Relaxed structures: Ge2Si3C3

One point defect at a time was put into Ge2Si3C3: Ge vacancy (site 1 of 2); Si-on-Ge antisite (site 2 of 2). The perfect cell has 32 atoms. Its lattice was held, and the atoms relaxed.

A neutral Ge vacancy (site 1 of 2) in Ge2Si3C3 (Pm), 32-atom cell, relaxed in r2SCAN:
31
Lattice="-4.7951 6.2604 -0.0289 -4.7951 -6.2604 -0.0289 -4.7554 0 6.9113" pbc="T T T"
C -6.176 -1.588 -0.019
C -1.269 -1.602 0.026
C -6.176 1.588 -0.019
C -1.269 1.602 0.026
Si -3.262 0 1.228
C -7.051 -1.574 1.324
C -2.189 -1.566 1.347
C -7.051 1.574 1.324
C -2.189 1.566 1.347
Si -8.079 -3.157 1.541
Si -8.117 0 1.521
Si -8.079 3.157 1.541
Ge -6.151 -5.05 3.241
Ge -6.151 5.05 3.241
Ge -6.168 -1.591 3.284
Ge -6.168 1.591 3.284
Ge -9.279 -2.917 3.547
Ge -4.346 0 3.491
Ge -9.279 2.917 3.547
Si -7.399 -4.685 5.394
C -8.477 -3.091 5.385
C -8.477 3.091 5.385
Si -7.399 4.685 5.394
Si -7.359 -1.539 5.49
C -13.251 0 5.465
Si -7.359 1.539 5.49
C -8.275 0 5.977
Si -9.728 -3.101 6.828
Si -9.912 0 6.832
Si -4.976 0 6.846
Si -9.728 3.101 6.828

A neutral Ge vacancy (site 1 of 2) in Ge2Si3C3 (Pm), 32-atom cell, relaxed in PBEsol:
31
Lattice="-4.8058 6.2337 -0.0282 -4.8058 -6.2337 -0.0282 -4.767 0 6.8902" pbc="T T T"
C -6.206 -1.585 -0.014
C -1.266 -1.595 0.028
C -6.206 1.585 -0.014
C -1.266 1.595 0.028
Si -3.25 0 1.17
C -7.073 -1.56 1.298
C -2.173 -1.562 1.322
C -7.073 1.56 1.298
C -2.173 1.562 1.322
Si -8.089 -3.151 1.529
Si -8.089 3.151 1.529
Si -8.171 0 1.621
Ge -6.163 -5.002 3.216
Ge -6.242 -1.516 3.248
Ge -6.242 1.516 3.248
Ge -6.163 5.002 3.216
Ge -9.292 -2.96 3.541
Ge -4.278 0 3.492
Ge -9.292 2.96 3.541
Si -7.413 -4.663 5.385
C -8.497 -3.079 5.375
C -13.278 0 5.445
C -8.497 3.079 5.375
Si -7.413 4.663 5.385
Si -7.373 -1.531 5.482
Si -7.373 1.531 5.482
C -8.29 0 6.005
Si -9.755 -3.083 6.808
Si -9.962 0 6.815
Si -4.964 0 6.844
Si -9.755 3.083 6.808

A neutral Si-on-Ge antisite (site 2 of 2) in Ge2Si3C3 (Pm), 32-atom cell, relaxed in r2SCAN:
32
Lattice="-4.7951 6.2604 -0.0289 -4.7951 -6.2604 -0.0289 -4.7554 0 6.9113" pbc="T T T"
C -6.118 -1.564 -0.011
C -1.323 -1.567 0.018
C -6.104 1.565 0.047
C -2.215 -1.584 1.346
C -7.011 -1.546 1.317
C -2.197 1.565 1.31
C -7.016 1.565 1.363
Si -8.048 -3.128 1.496
Si -8.112 -0.006 1.52
Si -3.253 -0.002 1.525
Si -8.112 3.136 1.52
Si -6.408 1.565 3.233
Ge -6.168 -4.695 3.306
Ge -6.196 -1.312 3.287
Ge -6.196 4.442 3.287
Ge -9.087 -3.394 3.579
Ge -9.264 -0.109 3.562
Ge -4.292 0.264 3.608
Ge -9.264 3.239 3.562
C -8.422 -3.141 5.45
C -13.217 0.011 5.421
C -8.487 -0.007 5.423
Si -7.394 1.565 5.407
C -8.487 3.137 5.423
Si -7.369 -1.548 5.452
Si -12.095 1.565 5.461
Si -7.369 4.679 5.452
Si -9.748 -3.134 6.812
Si -9.744 -0.007 6.842
Si -4.953 0.004 6.841
Si -9.744 3.137 6.842
C -6.077 1.565 6.897

A neutral Si-on-Ge antisite (site 2 of 2) in Ge2Si3C3 (Pm), 32-atom cell, relaxed in PBEsol:
32
Lattice="-4.8058 6.2337 -0.0282 -4.8058 -6.2337 -0.0282 -4.767 0 6.8902" pbc="T T T"
C -6.134 -1.557 -0.003
C -1.328 -1.56 0.025
C -1.329 1.558 -0.005
C -6.12 1.558 0.053
C -2.214 -1.576 1.325
C -7.02 -1.541 1.296
C -7.018 1.558 1.348
C -2.199 1.558 1.297
Si -8.067 -3.113 1.488
Si -8.124 -0.002 1.508
Si -3.262 -0.003 1.517
Si -8.124 3.119 1.508
Si -6.409 1.558 3.22
Ge -6.201 -4.675 3.279
Ge -6.232 -1.331 3.265
Ge -6.232 4.448 3.265
Ge -9.114 -3.35 3.574
Ge -9.263 -0.103 3.559
Ge -4.308 0.233 3.602
Ge -9.263 3.219 3.559
C -8.445 -3.127 5.442
Si -7.385 -1.544 5.444
C -13.251 0.01 5.413
C -8.502 -0.004 5.417
Si -7.405 1.558 5.401
C -8.502 3.121 5.417
Si -7.385 4.661 5.444
Si -12.128 1.558 5.45
Si -9.777 -3.121 6.794
Si -9.77 -0.006 6.823
Si -4.971 0.005 6.822
Si -9.77 3.123 6.823
